Orthorhombic ScIn2AlN4 from first principles

This crystal was modelled from ScIn2GaN4 (Pmm2; itself made from ScN by substitution) by replacing Ga by Al.

Our DFT code relaxed the cell in HSE06, with our DFT code's soft PAW datasets, plane waves to 420 eV, Gaussian smearing of 0.02 eV. That geometry also served for RPA@r2SCAN (VASP). A copy was also relaxed with r2SCAN (our DFT code).

Computing times, on virtual CPUs of a shared AMD EPYC server
Method | k-points | One run
HSE06 (our DFT code) | 12×9×6 | 65 s on 6 CPUs
r2SCAN (our DFT code) | 13×9×6 | 96 s on 1 CPU
r2SCAN+D3(BJ)-ATM (our DFT code) | 13×9×6 | 48 s on 1 CPU
MS-PBEl (VASP) | 13×9×6 | not given
DSH (our DFT code) | 5×4×3 | 47 s on 1 CPU
RPA@r2SCAN (VASP) | n/a | not given
One run is the wall time to compute the 8-atom cell from scratch, at fixed geometry with those k-points, plus any analysis of its bands, orbitals and charges, which differs between methods. One run of DSH (our DFT code) leaves out the run for its permittivity. The RPA's time for a cell covers about twenty starts of its program, on the primitive cell and several k-meshes, which count as one run.

A machine-learned potential finds that this structure, once disturbed, distorts and gains at least 6 meV per atom. The RPA's numerical error is about 5 meV per atom in a crystal with a clear gap and 15 in one without, or at times three times that, so it doesn't resolve smaller differences.

The crystal is orthorhombic (Pmm2). Its primitive cell in extended XYZ format, in Å:
8
Lattice="3.1461 0 0 0 4.5009 0 0 0 6.3271" pbc="T T T"
N 0 2.25 6.29
N 1.573 0 4.562
N 0 2.25 3.221
N 1.573 0 1.753
Sc 1.573 2.25 4.681
Al 0 0 3.19
In 0 0 6.306
In 1.573 2.25 1.633

Sc has 6 N at 2.15 to 2.25 Å; Al has 6 N at 2.09 to 2.25 Å; In has 6 N at 2.24 to 2.37 Å.

At 0 K, HSE06 finds it unstable, with imaginary vibration at the zone centre (down to 169i cm⁻¹).

Property | HSE06 | r2SCAN | RPA@r2SCAN
Band gap (eV) | 2.21 | 1.51 | n/a
Formation energy (eV/atom) | −0.591 | −0.740 | −0.707
Volume per atom (Å³) | 11.20 | 11.30 | n/a
Harmonic-mean electron mass (m_e) | n/a | 0.182 | n/a
Harmonic-mean hole mass (m_e) | n/a | 0.53 | n/a
Highest TO phonon at Γ (cm⁻¹) | 667 | 655 | n/a

In HSE06 the gap is indirect. Local-orbital PBEsol in the program CP2K disagrees on the band gap, giving 0.88 eV.